SnPb4SeTe4 (C2/m)

This crystal was derived from Pb5SeTe4 (C2/m; itself made from PbTe by substitution) by replacing 20% of the Pb by Sn in an ordered pattern.

r2SCAN: meta-GGA DFT (our DFT code), gave the structure
HSE06: hybrid DFT (our DFT code), relaxed for itself
PBEsol: plane-wave DFT (our DFT code), relaxed for itself

Computing times, on virtual CPUs of a shared AMD EPYC server
Method | k-points | One run
r2SCAN (our DFT code) | 6×6×6 | 2.2 min on 2 CPUs
PBEsol (our DFT code) | 6×6×6 | 1.9 min on 1 CPU
r2SCAN+rVV10 (VASP) | 6×6×6 | not given
HSE06 (our DFT code) | 4×4×4 | 96 s on 4 CPUs
revPBE0 (our DFT code) | 4×4×4 | 96 s on 4 CPUs
One run is the wall time to compute the 10-atom cell from scratch, at fixed geometry with those k-points, plus any analysis of its bands, orbitals and charges, which differs between methods. Semilocal runs correct the energies, forces and stresses of HSE06 (our DFT code) and revPBE0 (our DFT code) for a coarse k-mesh, and a single run's time leaves them out.

Spin-orbit coupling is left out of the properties listed below, though the crystal holds Pb and Te. The HSE06 k-mesh is coarse, which can put its gap about 0.1 eV off.

data_SnPb4SeTe4
_symmetry_space_group_name_H-M 'C2/m'
_symmetry_Int_Tables_number 12
_cell_length_a 15.078
_cell_length_b 4.547
_cell_length_c 11.134
_cell_angle_alpha 90
_cell_angle_beta 119.49
_cell_angle_gamma 90
loop_
_atom_site_label
_atom_site_fract_x
_atom_site_fract_y
_atom_site_fract_z
Se1 0 0.5 0
Te1 0.3053 0 0.2005
Te2 0.1007 0 0.406
Sn1 0 0.5 0.5
Pb1 0.9051 0 0.0939
Pb2 0.6947 0 0.2916

Sn has 6 Te at 3.18 Å.

The polar vibrations of monochalcogenides of Ge, Sn or Pb are sensitive to the pseudopotential, the basis and, with a narrow gap or none, the k-mesh. Under one functional, two programs can differ on them by tens of cm⁻¹, and even on whether the cell is stable, so a difference between methods needn't come from the functional. At 0 K, r2SCAN finds a vibration that is very soft or unstable, though PBEsol finds no imaginary vibration at the zone centre.

Property | r2SCAN | HSE06 | PBEsol
Band gap (eV) | 0.69 | 0.78 | 0.29
Formation energy (eV/atom) | −0.488 | −0.451 | −0.386
Volume per atom (Å³) | 33.22 | 32.99 | 31.89
Bulk modulus (GPa) | n/a | n/a | 47
Shear modulus (GPa) | n/a | n/a | 28
Debye temperature from elasticity (K) | n/a | n/a | 196

In r2SCAN the gap is nearly direct. revPBE0 typically makes a semiconductor's gap 0.6 eV too wide. The hybrid revPBE0 in our DFT code disagrees on the band gap, giving 1.43 eV. GAM in the program VASP disagrees on the volume per atom, giving 36.95 Å³.